Crystal record: CuFeSe2 (P-4m2)

This crystal was modelled from MnFeS2 (P-4m2) by replacing S by Se, then replacing Mn by Cu.

How was it computed?
We optimised the atoms and lattice with plane-wave rVV10 in our DFT code, keeping the symmetry. We then ran the hybrid HSE06 (our DFT code) and LDA+SOC (VASP) on the result.

Computing times, on virtual CPUs of a shared AMD EPYC server
Method | k-points | One run
rVV10 (our DFT code) | 10×10×6 | 70 s on 1 CPU
LDA+SOC (VASP) | 10×10×6 | not given
r2SCAN-L (VASP) | 10×10×6 | not given
r2SCAN+rVV10 (VASP) | 10×10×6 | not given
HSE06 (our DFT code) | 8×8×5 | 75 s on 6 CPUs
PBEsol+DMFT (w2dynamics) | 12×12×8 | not given
One run is the wall time to compute the 4-atom cell from scratch, at fixed geometry with those k-points, plus any analysis of its bands, orbitals and charges, which differs between methods. DMFT's k-points and times are for primitive cells, which can have fewer atoms, and one run covers its bands and all the iterations of its loop.

HSE06 tends to make a metal's bands too wide and its moments too large, so a GGA is often nearer to measurement. Bulk CuFeSe2 was computed with parallel spins. At its relaxed geometry under rVV10, the lower of two antiparallel starts ends about 375 meV per magnetic atom lower, so the moment, gap and stability given are not the ground state's. The geometry comes from the rVV10 functional, which tends to make lattice constants too large, by up to about 3%.

Where are the atoms?
The crystal is tetragonal (P-4m2). Its primitive cell in fractional coordinates:
a, b, c = 3.854, 3.854, 5.551 Å; α, β, γ = 90°, 90°, 90°
Se 0 0.5 0.2731
Se 0.5 0 0.7269
Cu 0 0 0
Fe 0.5 0.5 0

What does the calculation predict?
Formation energy (eV/atom): rVV10 gives −0.100
Spin moment per atom (μB): rVV10 gives 0.86, HSE06 gives 1.24, LDA+SOC gives 0.78
Volume per atom (Å³): rVV10 gives 20.61
Bulk modulus (GPa): rVV10 gives 27

It has no band gap in rVV10, and the states at the Fermi level are mainly Fe d and Se p. It has none in HSE06 either. r2SCAN+rVV10 in the program VASP disagrees on the formation energy, giving −0.262 eV/atom. The hybrid HSE06 in the program VASP has no result, as it failed a test of convergence. Dynamical mean-field theory (PBEsol+DMFT in w2dynamics; U = 9.4 eV and J = 0.98 eV on Cu d; U = 6.6 eV and J = 0.82 eV on Fe d; a static U of 3 eV on Se p) describes the paramagnet at 600 K. Such results depend on U and J, and some true Mott insulators stay metals. The paramagnet is a bad metal, in which d electrons of Fe scatter too strongly to form quasiparticles, so it has no mass enhancement. It has unscreened d moments of up to 2.9 μB.

What is known of its stability?
At 0 K, rVV10 finds no imaginary vibration at the zone centre.